Crystal record: Mn11HgO16 (C2)

The starting structure is that of Mn11ZnO16 (C222), with Zn replaced by Hg.

Method
VASP relaxed the atoms and the lattice in PBE+U, with PBE PAW potentials (O, Mn_pv, Hg), a 520 eV cutoff, Gaussian smearing of 0.05 eV, U = 3.9 eV on Mn d and 4×4×3 k-points along the computed cell's own vectors. r2SCAN was run once at that geometry, with no U, from the same starting spins. The spins are collinear and spin–orbit coupling is left out, so no moment has an orbital part. An atom's moment is the part within a sphere round it, so the atoms' moments needn't add up to the cell's. In a test, such moments on V to Ni lay typically 0.2 to 0.4 μB from measured ordered moments. In a test, a search of spin orders like the one below ended with antiparallel spins for three in four known antiferromagnets, and with parallel ones for seven in eight ferromagnets.

Computing times, on virtual CPUs of a shared server
Method | k-points | Work | Runs | Total CPU time
PBE+U (VASP) | 4×4×3 | 1 cell of 28 atoms, relaxed | 6 | 3.7 h
r2SCAN (VASP) | 4×4×3 | 1 cell of 28 atoms, fixed geometry | 1 | 66 min
A total includes any relaxation, mostly from another method's geometry, and further runs for band edges, spin states, other properties or references, whose cells and meshes can differ.

The relaxed crystal lies within 0.1 Å of the higher symmetry C222. In a test of crystals so near a higher symmetry, about one in twenty had stopped over 1 meV per atom short of its minimum. The PBE+U formation energy is against the pure elements, each relaxed by the same method but with no U on Mn. It includes the fitted corrections of Wang et al. (2021) that the Materials Project uses: −0.687 eV for each O and −1.668 eV for each Mn. In a test on known compounds, such values lay typically 0.05 eV per atom from measured enthalpies, and over 0.18 in one case of ten. It doesn't show whether the crystal is stable against other compounds.

Structure
The crystal is monoclinic, C2 (No. 5), with a = 9.745 Å, b = 8.276 Å, c = 8.387 Å, β = 90.0°. These and the sites are of the conventional cell, and the computed one has 28 atoms.

Element | Site | Position | Spin moment in PBE+U (μB) | Spin moment in r2SCAN (μB)
O | 4c | 0.1324, 0.3622, 0.6355 | 0.03 | 0.03
O | 4c | 0.3839, 0.1133, 0.1099 | −0.03 | −0.02
O | 4c | 0.1320, 0.6368, 0.3616 | −0.03 | −0.05
O | 4c | 0.1448, 0.8563, 0.1467 | 0.04 | 0.05
O | 4c | 0.1444, 0.1435, 0.8515 | −0.03 | −0.04
O | 4c | 0.1161, 0.3873, 0.1079 | 0.03 | 0.05
O | 4c | 0.1173, 0.1105, 0.3875 | −0.03 | −0.03
O | 4c | 0.3828, 0.3890, 0.3891 | 0.04 | 0.06
Mn | 4c | 0.3738, 0.3731, 0.6222 | 3.88 | 3.74
Mn | 4c | 0.1267, 0.1258, 0.6203 | −3.86 | −3.72
Mn | 4c | 0.1245, 0.3777, 0.8714 | 3.88 | 3.75
Mn | 4c | 0.1257, 0.6226, 0.1259 | −3.85 | −3.71
Mn | 4c | 0.2496, 0.2509, 0.2485 | 4.57 | 4.44
Mn | 2b | 0, 0.5008, 1/2 | −4.55 | −4.41
Hg | 2a | 0, 0.0011, 0 | 0.00 | 0.00

Results
Property | Method and value
Net spin moment of the 28-atom cell | PBE+U gives 5.00 μB, r2SCAN gives 5.00 μB
Formation energy | PBE+U gives −1.940 eV/atom
Volume | PBE+U gives 12.08 Å³ per atom

In PBE+U the state given has antiparallel spins that don't cancel, and a gap at the computed k-points. Its spins started with sizes of 5 μB on Mn. The crystal was first relaxed from a start with parallel spins, and two other patterns of signs were then tried at that geometry. The lower lay 23 meV per atom of Mn below the first state, so it was relaxed in its turn and is the one given. The first had parallel spins, with a net moment of 47.00 μB for this cell. An order that wasn't tried may lie lower. The relaxation kept the symmetry of the atoms and their starting spins. Any distortions of under 0.02 Å were then averaged out. The crystal started in the space group C222 and ended in C2. That change may belong to this one state at 0 K, and need not be seen in a sample.